Relaxed structures: GaAlNP

Films of GaAlNP with (11-20) faces were cut to different thicknesses. Each has the bulk's composition, and bare surfaces. Indices refer to the conventional cell of the ordered crystal (P3m1). The in-plane lattice was held at the bulk's, and all atoms relaxed.

The (11-20) surface of GaAlNP (P3m1), 3.5 Å film, relaxed in PBEsol (VASP):
8
Lattice="5.8004 0 0 0 5.9912 0 0 0 14.7303" pbc="T T F"
P 4.986 3.195 5.976
Al 2.918 3.256 7.002
Ga 0.201 4.745 7.307
N 2.045 4.781 7.254
Ga 0.201 1.749 7.424
N 2.045 1.785 7.476
Al 2.918 0.26 7.729
P 4.986 0.2 8.754

The (11-20) surface of GaAlNP (P3m1), 5.2 Å film, relaxed in PBEsol (VASP):
12
Lattice="5.8004 0 0 0 5.9912 0 0 0 16.4607" pbc="T T F"
P 5.061 2.804 6.063
Ga 0.247 4.777 6.63
N 2.099 4.923 6.761
Al 2.892 3.284 6.863
Al 2.546 0.059 8.23
P 4.972 0.075 8.23
N 2.188 2.059 8.23
Ga 0.146 2.18 8.23
Al 2.892 3.284 9.598
N 2.099 4.923 9.7
Ga 0.247 4.777 9.831
P 5.061 2.804 10.397

The (11-20) surface of GaAlNP (P3m1), 6.9 Å film, relaxed in PBEsol (VASP):
16
Lattice="5.8004 0 0 0 5.9912 0 0 0 18.191" pbc="T T F"
P 5.048 2.86 5.903
Ga 0.248 4.714 6.748
Al 2.998 3.266 7.007
N 2.091 4.849 6.989
Ga 0.185 2.114 7.96
N 2.175 2.027 8.191
Al 2.558 0.078 8.299
P 4.999 0.064 8.293
Al 2.558 3.073 9.892
P 4.999 3.059 9.898
N 2.175 5.022 10
Ga 0.185 5.109 10.231
Al 2.998 0.27 11.184
N 2.091 1.854 11.202
Ga 0.248 1.718 11.443
P 5.048 5.856 12.288
